Relaxed structures: YRhInAl4

In YRhInAl4, every Rh atom was replaced by Cu, Pt or Au. Each began in the structure of YRhInAl4, and the atoms and the lattice relaxed within its symmetry.

YRhInAl4 (P4/mmm), relaxed in PBEsol (our DFT code):
{"group": "P4/mmm", "cell": {"a": 4.32, "c": 6.948}, "sites": [["Al", "4i", 0, 0.5, 0.3094], ["In", "1c", 0.5, 0.5, 0], ["Rh", "1b", 0, 0, 0.5], ["Y", "1a", 0, 0, 0]]}

YRhInAl4 (P4/mmm), relaxed in r2SCAN+SOC (our DFT code):
{"group": "P4/mmm", "cell": {"a": 4.346, "c": 6.975}, "sites": [["Al", "4i", 0, 0.5, 0.3107], ["In", "1c", 0.5, 0.5, 0], ["Rh", "1b", 0, 0, 0.5], ["Y", "1a", 0, 0, 0]]}

YRhInAl4 (P4/mmm), relaxed in MS-B86bl (VASP):
{"group": "P4/mmm", "cell": {"a": 4.355, "c": 7.012}, "sites": [["Al", "4i", 0, 0.5, 0.3105], ["In", "1c", 0.5, 0.5, 0], ["Rh", "1b", 0, 0, 0.5], ["Y", "1a", 0, 0, 0]]}

YCuInAl4 (P4/mmm), relaxed in PBEsol (our DFT code):
{"group": "P4/mmm", "cell": {"a": 4.338, "c": 6.893}, "sites": [["Al", "4i", 0, 0.5, 0.3074], ["Cu", "1b", 0, 0, 0.5], ["In", "1c", 0.5, 0.5, 0], ["Y", "1a", 0, 0, 0]]}

YCuInAl4 (P4/mmm), relaxed in r2SCAN+SOC (our DFT code):
{"group": "P4/mmm", "cell": {"a": 4.363, "c": 6.922}, "sites": [["Al", "4i", 0, 0.5, 0.3082], ["Cu", "1b", 0, 0, 0.5], ["In", "1c", 0.5, 0.5, 0], ["Y", "1a", 0, 0, 0]]}

YCuInAl4 (P4/mmm), relaxed in MS-B86bl (VASP):
{"group": "P4/mmm", "cell": {"a": 4.381, "c": 6.951}, "sites": [["Al", "4i", 0, 0.5, 0.3086], ["Cu", "1b", 0, 0, 0.5], ["In", "1c", 0.5, 0.5, 0], ["Y", "1a", 0, 0, 0]]}

YPtInAl4 (P4/mmm), relaxed in PBEsol (our DFT code):
{"group": "P4/mmm", "cell": {"a": 4.361, "c": 6.939}, "sites": [["Al", "4i", 0, 0.5, 0.3042], ["In", "1c", 0.5, 0.5, 0], ["Pt", "1b", 0, 0, 0.5], ["Y", "1a", 0, 0, 0]]}

YPtInAl4 (P4/mmm), relaxed in r2SCAN+SOC (our DFT code):
{"group": "P4/mmm", "cell": {"a": 4.377, "c": 6.975}, "sites": [["Al", "4i", 0, 0.5, 0.3055], ["In", "1c", 0.5, 0.5, 0], ["Pt", "1b", 0, 0, 0.5], ["Y", "1a", 0, 0, 0]]}

YPtInAl4 (P4/mmm), relaxed in MS-B86bl (VASP):
{"group": "P4/mmm", "cell": {"a": 4.39, "c": 7.005}, "sites": [["Al", "4i", 0, 0.5, 0.3058], ["In", "1c", 0.5, 0.5, 0], ["Pt", "1b", 0, 0, 0.5], ["Y", "1a", 0, 0, 0]]}

YAuInAl4 (P4/mmm), unstable to distortion according to a learned potential, relaxed in PBEsol (our DFT code):
{"group": "P4/mmm", "cell": {"a": 4.421, "c": 7.011}, "sites": [["Al", "4i", 0, 0.5, 0.2978], ["Au", "1b", 0, 0, 0.5], ["In", "1c", 0.5, 0.5, 0], ["Y", "1a", 0, 0, 0]]}

YAuInAl4 (P4/mmm), unstable to distortion according to a learned potential, relaxed in r2SCAN+SOC (our DFT code):
{"group": "P4/mmm", "cell": {"a": 4.435, "c": 7.042}, "sites": [["Al", "4i", 0, 0.5, 0.2989], ["Au", "1b", 0, 0, 0.5], ["In", "1c", 0.5, 0.5, 0], ["Y", "1a", 0, 0, 0]]}

YAuInAl4 (P4/mmm), unstable to distortion according to a learned potential, relaxed in MS-B86bl (VASP):
{"group": "P4/mmm", "cell": {"a": 4.45, "c": 7.082}, "sites": [["Al", "4i", 0, 0.5, 0.2999], ["Au", "1b", 0, 0, 0.5], ["In", "1c", 0.5, 0.5, 0], ["Y", "1a", 0, 0, 0]]}

YAuInAl4 (P4/mmm), held on the lattice of YRhInAl4, relaxed in r2SCAN (our DFT code):
{"group": "P4/mmm", "cell": {"a": 4.346, "c": 6.977}, "sites": [["Al", "4i", 0, 0.5, 0.2975], ["Au", "1b", 0, 0, 0.5], ["In", "1c", 0.5, 0.5, 0], ["Y", "1a", 0, 0, 0]]}

YAuInAl4 (P4/mmm), held on the lattice of YRhInAl4, relaxed in PBEsol (our DFT code):
{"group": "P4/mmm", "cell": {"a": 4.32, "c": 6.948}, "sites": [["Al", "4i", 0, 0.5, 0.2967], ["Au", "1b", 0, 0, 0.5], ["In", "1c", 0.5, 0.5, 0], ["Y", "1a", 0, 0, 0]]}

YAuInAl4 (P4/mmm), held on the lattice of YRhInAl4, relaxed in r2SCAN+SOC (our DFT code):
{"group": "P4/mmm", "cell": {"a": 4.346, "c": 6.975}, "sites": [["Al", "4i", 0, 0.5, 0.2978], ["Au", "1b", 0, 0, 0.5], ["In", "1c", 0.5, 0.5, 0], ["Y", "1a", 0, 0, 0]]}

YAuInAl4 (P4/mmm), held on the lattice of YRhInAl4, relaxed in MS-B86bl (VASP):
{"group": "P4/mmm", "cell": {"a": 4.355, "c": 7.011}, "sites": [["Al", "4i", 0, 0.5, 0.2986], ["Au", "1b", 0, 0, 0.5], ["In", "1c", 0.5, 0.5, 0], ["Y", "1a", 0, 0, 0]]}
